Co2Sn3 (P-4c2)

The starting structure is that of Ru2Sn3 (P-4c2), with Ru replaced by Co.

How was it computed?
Structure relaxed by PBEsol in the program VASP. Relaxed separately: the machine-learned potential MACE-MPA-0.

Computing times, on virtual CPUs of a shared Intel Xeon server
Method | k-points | One run
PBEsol (VASP) | 5×5×3 | 3.1 min on 8 CPUs
r2SCAN (VASP) | 5×5×3 | 11 min on 4 CPUs
MACE-MPA-0 | n/a | under 1 s on 1 CPU
One run is the wall time to compute the 20-atom cell from scratch, at fixed geometry with those k-points, plus any analysis of its bands, orbitals and charges, which differs between methods.

A machine-learned potential finds that this structure, once disturbed, distorts and gains at least 13 meV per atom. The density of states is a broadened average over interpolated bands, and can be 20% or more from the value at the Fermi level itself. The spins were started parallel, and another order may lie lower. The k-mesh alone can make changes of about 3% in the density of states, so its trend here is hardly resolved.

Where are the atoms?
The crystal is tetragonal (P-4c2). Its primitive cell in POSCAR format:
Co2Sn3
1.0
-6.0288 0 0
0 -6.0288 0
0 0 9.6278
Co Sn
8 12
Direct
0.5 0 0.1216
0 0.5 0.8784
0 0 0.5
0 0.5 0.3784
0.5 0 0.6216
0 0 0
0.5 0.5 0.25
0.5 0.5 0.75
0.2245 0.3335 0.0835
0.3335 0.2245 0.4165
0.3335 0.7755 0.9165
0.6665 0.2245 0.9165
0.2245 0.6665 0.5835
0.8144 0.8144 0.75
0.6665 0.7755 0.4165
0.1856 0.8144 0.25
0.8144 0.1856 0.25
0.7755 0.3335 0.5835
0.7755 0.6665 0.0835
0.1856 0.1856 0.75

What is known of its stability?
At 0 K, MACE-MPA-0 finds a vibration that is very soft or unstable.

What does the calculation predict?
Formation energy (eV/atom): PBEsol gives −0.026, MACE-MPA-0 gives 0.026
Spin moment per atom (μB): PBEsol gives 0.20
Volume per atom (Å³): PBEsol gives 17.50, MACE-MPA-0 gives 18.08
Density of states within 0.4 eV of E_F (states/eV per atom): PBEsol gives 0.71

It has no band gap in PBEsol, and the states at the Fermi level are mainly Co d. With 7×7×5 k-points in place of 5×5×3, PBEsol converged to another spin state. r2SCAN in the program VASP disagrees on the density of states within 0.4 eV of E_F, giving 0.49 states/eV per atom.